In4PN2Sb (Pm)

In4PN2Sb was built from In4As3Sb (Pmm2; itself made from InAs by substitution) by replacing As by N, then replacing 33.3% of the N by P in an ordered pattern.

Method
r2SCAN: meta-GGA DFT (our DFT code), gave the structure
HSE06: hybrid DFT (our DFT code), relaxed for itself
PBEsol: plane-wave DFT (our DFT code), relaxed for itself

Computing times, on virtual CPUs of a shared AMD EPYC server
Method | k-points | One run
r2SCAN (our DFT code) | 10×4×6 | 2.1 min on 1 CPU
PBEsol (our DFT code) | 10×4×6 | 60 s on 1 CPU
mBEEF (VASP) | 10×4×6 | not given
SCAN (VASP) | 10×4×6 | not given
HSE12s (our DFT code) | 10×4×6 | 78 s on 6 CPUs
HSE06 (our DFT code) | 10×4×6 | 86 s on 6 CPUs
One run is the wall time to compute the 8-atom cell from scratch, at fixed geometry with those k-points, plus any analysis of its bands, orbitals and charges, which differs between methods.

The formation energy's elemental references include orthorhombic P. HSE06 tends to make a metal's bands too wide and its moments too large, so a GGA is often nearer to measurement. The density of states is a broadened average over interpolated bands, and can be 20% or more from the value at the Fermi level itself.

Structure
The crystal is monoclinic (Pm). Its primitive cell in extended XYZ format, in Å:
8
Lattice="3.8641 0 0 0 8.1214 -0.0269 0 -0.0184 5.5273" pbc="T T T"
P 0 6.257 5.444
N 0 1.74 5.489
N 1.932 0.183 2.727
In 1.932 6.479 1.529
In 0 3.777 4.682
In 1.932 1.654 1.102
In 0 0.221 3.885
Sb 1.932 3.962 2.697

Properties
Property | Method and value
Formation energy (eV/atom) | r2SCAN gives −0.011, HSE06 gives 0.102, PBEsol gives 0.092
Volume per atom (Å³) | r2SCAN gives 21.68, HSE06 gives 21.51, PBEsol gives 21.33
Bulk modulus (GPa) | PBEsol gives 76
Density of states within 0.4 eV of E_F (states/eV per atom) | r2SCAN gives 0.14, HSE06 gives 0.11, PBEsol gives 0.17
Shear modulus (GPa) | PBEsol gives 26
Debye temperature from elasticity (K) | PBEsol gives 247

It has no band gap in r2SCAN. It has none in HSE12s or HSE06 either.

Stability
At 0 K, r2SCAN finds no imaginary vibration at the zone centre. Its r2SCAN energy of mixing from In4N3Sb and In4P3Sb in the Pmm2 structure is +30 meV/atom.